Relaxed structures: SrIn4Ga3

One point defect at a time was put into SrIn4Ga3: In-on-Ga antisite (8-fold site); Sr vacancy; H interstitial. The perfect cell has 32 atoms. Its lattice was held, and the atoms relaxed.

SrIn4Ga3 (P4/mmm), relaxed in r2SCAN:
{"group": "P4/mmm", "cell": {"a": 4.937, "c": 8.197}, "sites": [["Ga", "1b", 0, 0, 0.5], ["Ga", "2h", 0.5, 0.5, 0.1512], ["In", "4i", 0, 0.5, 0.3167], ["Sr", "1a", 0, 0, 0]]}

A neutral In-on-Ga antisite (8-fold site) in SrIn4Ga3 (P4/mmm), 32-atom cell, relaxed in r2SCAN:
{"group": "I4/mmm", "cell": {"a": 9.875, "c": 16.393}, "sites": [["Ga", "2b", 0, 0, 0.5], ["Ga", "4c", 0, 0.5, 0], ["Ga", "16m", 0.2494, 0.2494, 0.3254], ["In", "2a", 0, 0, 0], ["In", "16n", 0, 0.2479, 0.4083], ["In", "16n", 0, 0.2584, 0.0936], ["Sr", "4d", 0, 0.5, 0.25], ["Sr", "4e", 0, 0, 0.2471]]}

A neutral In-on-Ga antisite (8-fold site) in SrIn4Ga3 (P4/mmm), 32-atom cell, relaxed in PBEsol:
{"group": "I4/mmm", "cell": {"a": 9.834, "c": 16.215}, "sites": [["Ga", "2b", 0, 0, 0.5], ["Ga", "4c", 0, 0.5, 0], ["Ga", "16m", 0.2494, 0.2494, 0.3257], ["In", "2a", 0, 0, 0], ["In", "16n", 0, 0.2481, 0.4078], ["In", "16n", 0, 0.2582, 0.0942], ["Sr", "4d", 0, 0.5, 0.25], ["Sr", "4e", 0, 0, 0.2476]]}

A neutral Sr vacancy in SrIn4Ga3 (P4/mmm), 32-atom cell, relaxed in r2SCAN:
{"group": "I4/mmm", "cell": {"a": 9.875, "c": 16.393}, "sites": [["Ga", "4d", 0, 0.5, 0.25], ["Ga", "4e", 0, 0, 0.2495], ["Ga", "16m", 0.2461, 0.2461, 0.4249], ["In", "16n", 0, 0.2409, 0.1511], ["In", "16n", 0, 0.2511, 0.3383], ["Sr", "2b", 0, 0, 0.5], ["Sr", "4c", 0, 0.5, 0]]}

A neutral Sr vacancy in SrIn4Ga3 (P4/mmm), 32-atom cell, relaxed in PBEsol:
{"group": "I4/mmm", "cell": {"a": 9.834, "c": 16.215}, "sites": [["Ga", "4d", 0, 0.5, 0.25], ["Ga", "4e", 0, 0, 0.2492], ["Ga", "16m", 0.2457, 0.2457, 0.4244], ["In", "16n", 0, 0.2418, 0.1506], ["In", "16n", 0, 0.2507, 0.3384], ["Sr", "2b", 0, 0, 0.5], ["Sr", "4c", 0, 0.5, 0]]}

A neutral H interstitial in SrIn4Ga3 (P4/mmm), 32-atom cell, relaxed in r2SCAN:
33
Lattice="0 9.8749 0 -9.8749 0 0 4.9375 4.9375 8.1967" pbc="T T T"
Ga -7.406 2.565 1.212
Ga -7.406 7.47 1.185
Ga -2.469 2.585 1.279
Ga -2.469 7.597 1.349
In -7.406 5.027 2.529
In -7.406 9.965 2.501
In -4.963 2.525 2.582
In 0.025 2.525 2.582
In -2.469 5.067 2.601
In -4.98 7.492 2.616
In 0.043 7.492 2.616
In -2.469 10.023 2.662
Ga -4.943 4.972 4.071
Ga 0.006 4.972 4.071
Ga -4.962 9.957 4.143
Ga 0.025 9.957 4.143
In 2.469 9.502 5.433
In 2.469 4.945 5.522
In -2.469 5.015 5.593
In -4.919 7.413 5.612
In -0.019 7.413 5.612
In -2.469 9.957 5.626
In -4.984 12.406 5.601
In 0.047 12.406 5.601
Ga -2.469 7.507 6.946
Ga -2.469 12.436 6.908
Ga 2.469 7.24 7.015
H 2.469 10.612 7.12
Ga 2.469 12.443 7.058
Sr 0.008 4.969 8.188
Sr 4.929 4.969 8.188
Sr 0.084 9.96 8.164
Sr 4.854 9.96 8.164

A neutral H interstitial in SrIn4Ga3 (P4/mmm), 32-atom cell, relaxed in PBEsol:
33
Lattice="0 9.8341 0 -9.8341 0 0 4.917 4.917 8.1075" pbc="T T T"
Ga -7.376 7.402 1.149
Ga -7.376 2.54 1.192
Ga -2.459 2.604 1.245
Ga -2.459 7.571 1.333
In -7.376 9.892 2.439
In -4.94 2.514 2.543
In 0.023 2.514 2.543
In -7.376 4.984 2.515
In -2.459 5.05 2.579
In -4.969 7.427 2.554
In 0.051 7.427 2.554
In -2.459 10.008 2.581
Ga -4.933 9.887 4.031
Ga 0.016 9.887 4.031
Ga -4.93 4.944 4.056
Ga 0.013 4.944 4.056
In 2.459 9.715 5.421
In -2.459 5.018 5.544
In 2.459 4.951 5.507
In -4.916 7.416 5.538
In -0.001 7.416 5.538
In -2.459 9.922 5.533
In -4.978 12.311 5.543
In 0.061 12.311 5.543
Ga -2.459 7.496 6.849
Ga -2.459 12.389 6.798
Ga 2.459 7.331 6.892
Ga 2.459 12.318 6.962
H 2.459 10.454 7.409
Sr 0.023 4.95 8.076
Sr 4.894 4.95 8.076
Sr 0.071 9.885 8.09
Sr 4.846 9.885 8.09
